Relaxed structures: CaNi2Si2

In CaNi2Si2, every Si atom was replaced by P, Ge or As. Each began in the structure of CaNi2Si2, and the atoms and the lattice relaxed within its symmetry.

CaNi2Si2 (I4/mmm), relaxed in PBEsol (VASP):
{"group": "I4/mmm", "cell": {"a": 3.948, "c": 9.579}, "sites": [["Ca", "2a", 0, 0, 0], ["Ni", "4d", 0, 0.5, 0.25], ["Si", "4e", 0, 0, 0.3697]]}

CaNi2P2 (I4/mmm), relaxed in PBEsol (VASP):
{"group": "I4/mmm", "cell": {"a": 3.866, "c": 9.259}, "sites": [["Ca", "2a", 0, 0, 0], ["Ni", "4d", 0, 0.5, 0.25], ["P", "4e", 0, 0, 0.3759]]}

CaNi2Ge2 (I4/mmm), relaxed in PBEsol (VASP):
{"group": "I4/mmm", "cell": {"a": 4.035, "c": 9.895}, "sites": [["Ca", "2a", 0, 0, 0], ["Ge", "4e", 0, 0, 0.3686], ["Ni", "4d", 0, 0.5, 0.25]]}

CaNi2As2 (I4/mmm), relaxed in PBEsol (VASP):
{"group": "I4/mmm", "cell": {"a": 4.036, "c": 9.856}, "sites": [["As", "4e", 0, 0, 0.3688], ["Ca", "2a", 0, 0, 0], ["Ni", "4d", 0, 0.5, 0.25]]}

CaNi2Ge2 (I4/mmm), held on the lattice of CaNi2Si2, relaxed in PBEsol (VASP):
{"group": "I4/mmm", "cell": {"a": 3.948, "c": 9.579}, "sites": [["Ca", "2a", 0, 0, 0], ["Ge", "4e", 0, 0, 0.3714], ["Ni", "4d", 0, 0.5, 0.25]]}
